Relaxed structures: RbLaSn2O6

In RbLaSn2O6, every Sn atom was replaced by Si, Ge, Hf or Pb. Each began in the structure of RbLaSn2O6, and the atoms and the lattice relaxed within its symmetry.

RbLaGe2O6 (P4/mmm), held on the lattice of RbLaSn2O6, relaxed in PBEsol (Quantum ESPRESSO):
{"group": "P4/mmm", "cell": {"a": 4.071, "c": 8.196}, "sites": [["Ge", "2g", 0, 0, 0.2538], ["La", "1c", 0.5, 0.5, 0], ["O", "1a", 0, 0, 0], ["O", "1b", 0, 0, 0.5], ["O", "4i", 0, 0.5, 0.2145], ["Rb", "1d", 0.5, 0.5, 0.5]]}
